Trigonal Ga3AlN3P from first principles

Ga3AlN3P was modelled from Ga3AlN3P (R3m; itself made from Ga3AlN4 by substitution) by rearranging the N and P atoms into a pattern of space group Cm.

How was it computed?
HSE06: hybrid DFT (VASP), gave the structure
G0W0@HSE06: many-body GW (VASP), at the HSE06 geometry
r2SCAN: meta-GGA DFT (VASP), relaxed for itself

Computing times, on virtual CPUs of a shared Intel Xeon server
Method | k-points | One run
HSE06 (VASP) | 3×3×3 | not given
r2SCAN (VASP) | 6×6×6 | not given
MS2 (GPAW) | 6×6×6 | 2.9 min on 2 CPUs
rMGGAC (VASP) | 6×6×6 | not given
B3PW91 (VASP) | 3×3×3 | not given
G0W0@HSE06 (VASP) | 3×3×3 | not given
evGW@r2SCAN (VASP) | 3×3×3 | not given
One run is the wall time to compute the 8-atom cell from scratch, at fixed geometry with those k-points, plus any analysis of its bands, orbitals and charges, which differs between methods. Semilocal runs correct the energies, forces and stresses of HSE06 (VASP) for a coarse k-mesh, and a single run's time leaves them out.

The G0W0@HSE06 gap is rough, as its basis and k-mesh aren't fully converged. The formation energy's elemental references include orthorhombic P. The HSE06 k-mesh is coarse, which can put its gap about 0.05 eV off.

Where are the atoms?
The crystal is trigonal (R3m). Its primitive cell in POSCAR format:
Ga3AlN3P
1.0
3.3282 -1.9216 -2.7411
-3.3282 -1.9216 -2.7411
0 3.8431 -2.7411
N P Al Ga
3 1 1 3
Direct
0.2444 0.7561 0.2444
0.2444 0.2444 0.7561
0.7561 0.2444 0.2444
0.7531 0.7531 0.7531
0.024 0.024 0.024
0.0177 0.4802 0.4802
0.4802 0.0177 0.4802
0.4802 0.4802 0.0177

What does the calculation predict?
Band gap (eV): HSE06 gives 0.93, G0W0@HSE06 gives 1.30, r2SCAN gives 0.46
Formation energy (eV/atom): HSE06 gives −0.521, r2SCAN gives −0.604
Volume per atom (Å³): HSE06 gives 13.15, r2SCAN gives 13.19
Harmonic-mean electron mass (m_e): r2SCAN gives 0.193

In HSE06 the gap is direct; the valence edge is mainly N p and P p. evGW@r2SCAN tends to overestimate gaps. The self-consistent evGW@r2SCAN in the program VASP gives a band gap of 1.15 eV.

What is known of its stability?
At 0 K, PBEsol in the program VASP finds no imaginary vibration at the zone centre.